Computed properties of Ni3Li3Ga2 (Pmmm)

Ni3Li3Ga2 was built from Ni3Cu3Ga2 (Pmmm) by replacing Cu by Zn, then replacing Zn by Li.

How was it computed?
PBEsol: plane-wave DFT, gave the structure

Computing times, on virtual CPUs of a shared AMD EPYC server
Method | k-points | One run
PBEsol | 9×9×5 | 31 s on 1 CPU
r2SCAN | 9×9×5 | 27 s on 1 CPU
PBEsol+DMFT (w2dynamics) | 10×10×6 | not given
One run is the wall time to compute the 8-atom cell from scratch, at fixed geometry with those k-points, plus any analysis of its bands, orbitals and charges, which differs between methods. DMFT's k-points and times are for primitive cells, which can have fewer atoms, and one run covers its bands and all the iterations of its loop.

PBEsol: This metal's shear constants change too much with the k-mesh or smearing to give. The properties listed below are for a state with no moment on Ni. The density of states is a broadened average over interpolated bands, and can be 20% or more from the value at the Fermi level itself.

Where are the atoms?
Orthorhombic, Pmmm (No. 47), with a = 3.704 Å, b = 3.895 Å, c = 6.484 Å
Ni 1a (0, 0, 0), 1c (0, 0, 1/2), 1f (1/2, 1/2, 0)
Li 1h (1/2, 1/2, 1/2), 2r (0, 1/2, 0.241)
Ga 2s (1/2, 0, 0.240)

What does the calculation predict?
Formation energy (eV/atom): PBEsol gives −0.262
Volume per atom (Å³): PBEsol gives 11.69
Bulk modulus (GPa): PBEsol gives 96
Density of states at E_F (states/eV per atom): PBEsol gives 0.40
Highest phonon at Γ (cm⁻¹): PBEsol gives 496

It has no band gap in PBEsol. The hybrid HSE06 in a DFT program has no result, as it relaxes the parent to another structure. The machine-learned potential MACE-MPA-0 has no result, as it relaxes the crystal to another structure. Dynamical mean-field theory (PBEsol+DMFT in w2dynamics; U = 8.5 eV and J = 0.93 eV on Ni d) describes the paramagnet at 600 K. Such results depend on U and J. The paramagnet is a Fermi liquid. It has a mass enhancement of 1.2 and no large unscreened d moment.

What is known of its stability?
At 0 K, PBEsol finds no imaginary vibration at the zone centre.